Relaxed structures: HfZrC2

One point defect at a time was put into HfZrC2: C vacancy (next to 2 Hf and 4 Zr); Zr vacancy; Hf vacancy. The perfect cell has 32 atoms. Its lattice was held, and the atoms relaxed.

HfZrC2 (Pmmn), relaxed in LDA (Quantum ESPRESSO):
{"group": "Pmmn", "origin": 2, "cell": {"a": 3.259, "b": 4.609, "c": 6.519}, "sites": [["C", "2b", 0.25, 0.75, 0.1224], ["C", "2b", 0.25, 0.75, 0.6277], ["Hf", "2a", 0.25, 0.25, 0.1243], ["Zr", "2a", 0.25, 0.25, 0.6257]]}

A neutral C vacancy (next to 2 Hf and 4 Zr) in HfZrC2 (Pmmn), 32-atom cell, relaxed in LDA (Quantum ESPRESSO):
{"group": "Fmm2", "cell": {"a": 9.218, "b": 13.036, "c": 13.037}, "sites": [["C", "4a", 0, 0, 0.31], ["C", "4a", 0, 0, 0.5639], ["C", "4a", 0, 0, 0.8119], ["C", "8c", 0, 0.2489, 0.0639], ["C", "8c", 0, 0.2499, 0.8112], ["C", "16e", 0.2489, 0.1245, 0.1883], ["C", "16e", 0.249, 0.1245, 0.9366], ["Hf", "8b", 0.25, 0.25, 0.3123], ["Hf", "8c", 0, 0.1249, 0.6877], ["Hf", "8c", 0, 0.1293, 0.192], ["Hf", "8d", 0.2499, 0, 0.3121], ["Zr", "8b", 0.25, 0.25, 0.0628], ["Zr", "8c", 0, 0.1249, 0.4373], ["Zr", "8c", 0, 0.1289, 0.933], ["Zr", "8d", 0.2428, 0, 0.5629]]}

A neutral Zr vacancy in HfZrC2 (Pmmn), 32-atom cell, relaxed in LDA (Quantum ESPRESSO):
{"group": "Fmm2", "cell": {"a": 9.218, "b": 13.036, "c": 13.037}, "sites": [["C", "8b", 0.25, 0.25, 0.0612], ["C", "8b", 0.25, 0.25, 0.314], ["C", "8c", 0, 0.125, 0.6862], ["C", "8c", 0, 0.1251, 0.9387], ["C", "8c", 0, 0.1294, 0.4436], ["C", "8c", 0, 0.13, 0.1806], ["C", "8d", 0.2403, 0, 0.8141], ["C", "8d", 0.25, 0, 0.0612], ["Hf", "4a", 0, 0, 0.0637], ["Hf", "4a", 0, 0, 0.5603], ["Hf", "8c", 0, 0.2499, 0.5622], ["Hf", "16e", 0.2482, 0.1242, 0.4371], ["Zr", "4a", 0, 0, 0.813], ["Zr", "8c", 0, 0.2477, 0.3129], ["Zr", "16e", 0.248, 0.1241, 0.1882]]}

A neutral Hf vacancy in HfZrC2 (Pmmn), 32-atom cell, relaxed in LDA (Quantum ESPRESSO):
{"group": "Fmm2", "cell": {"a": 9.218, "b": 13.036, "c": 13.037}, "sites": [["C", "8b", 0.25, 0.25, 0.0611], ["C", "8b", 0.25, 0.25, 0.3138], ["C", "8c", 0, 0.1249, 0.6863], ["C", "8c", 0, 0.125, 0.4388], ["C", "8c", 0, 0.1304, 0.934], ["C", "8c", 0, 0.131, 0.1918], ["C", "8d", 0.239, 0, 0.5609], ["C", "8d", 0.25, 0, 0.3139], ["Hf", "4a", 0, 0, 0.562], ["Hf", "8c", 0, 0.2487, 0.0622], ["Hf", "16e", 0.2484, 0.1242, 0.9386], ["Zr", "4a", 0, 0, 0.3112], ["Zr", "4a", 0, 0, 0.8149], ["Zr", "8c", 0, 0.2499, 0.8128], ["Zr", "16e", 0.2483, 0.1241, 0.1861]]}
